Relaxed structures: Ti4VN4

In Ti4VN4, every V atom was replaced by Al or Cr. Each began in the structure of Ti4VN4, and the atoms and the lattice relaxed within its symmetry.

Ti4VN4 (I4/m), relaxed in BEEF-vdW (VASP):
{"group": "I4/m", "cell": {"a": 6.603, "c": 4.271}, "sites": [["N", "8h", 0.0991, 0.703, 0], ["Ti", "8h", 0.1056, 0.6936, 0.5], ["V", "2a", 0, 0, 0]]}

Ti4VN4 (I4/m), relaxed in r2SCAN+rVV10 (our DFT code):
{"group": "I4/m", "cell": {"a": 6.55, "c": 4.241}, "sites": [["N", "8h", 0.099, 0.7029, 0], ["Ti", "8h", 0.1051, 0.6941, 0.5], ["V", "2a", 0, 0, 0]]}

Ti4VN4 (I4/m), relaxed in HSE06 (our DFT code):
{"group": "I4/m", "cell": {"a": 6.519, "c": 4.223}, "sites": [["N", "8h", 0.0989, 0.7031, 0], ["Ti", "8h", 0.1044, 0.694, 0.5], ["V", "2a", 0, 0, 0]]}

Ti4AlN4 (I4/m), relaxed in PBEsol (our DFT code):
{"group": "I4/m", "cell": {"a": 6.602, "c": 4.174}, "sites": [["Al", "2a", 0, 0, 0], ["N", "8h", 0.0978, 0.7097, 0], ["Ti", "8h", 0.1037, 0.6892, 0.5]]}

Ti4AlN4 (I4/m), relaxed in r2SCAN+rVV10 (our DFT code):
{"group": "I4/m", "cell": {"a": 6.619, "c": 4.197}, "sites": [["Al", "2a", 0, 0, 0], ["N", "8h", 0.0971, 0.7105, 0], ["Ti", "8h", 0.1031, 0.6902, 0.5]]}

Ti4CrN4 (I4/m), spin-polarized, relaxed in PBEsol (our DFT code):
{"group": "I4/m", "cell": {"a": 6.49, "c": 4.191}, "sites": [["Cr", "2a", 0, 0, 0], ["N", "8h", 0.0987, 0.7043, 0], ["Ti", "8h", 0.1052, 0.6946, 0.5]]}

Ti4CrN4 (I4/m), spin-polarized, relaxed in BEEF-vdW (VASP):
{"group": "I4/m", "cell": {"a": 6.59, "c": 4.247}, "sites": [["Cr", "2a", 0, 0, 0], ["N", "8h", 0.0992, 0.7029, 0], ["Ti", "8h", 0.107, 0.6939, 0.5]]}

Ti4CrN4 (I4/m), spin-polarized, relaxed in r2SCAN+rVV10 (our DFT code):
{"group": "I4/m", "cell": {"a": 6.575, "c": 4.23}, "sites": [["Cr", "2a", 0, 0, 0], ["N", "8h", 0.0994, 0.7027, 0], ["Ti", "8h", 0.1094, 0.6916, 0.5]]}

Ti4CrN4 (I4/m), spin-polarized, relaxed in HSE06 (our DFT code) (doubtful):
{"group": "I4/m", "cell": {"a": 6.643, "c": 4.182}, "sites": [["Cr", "2a", 0, 0, 0], ["N", "8h", 0.1003, 0.7021, 0], ["Ti", "8h", 0.113, 0.6862, 0.5]]}
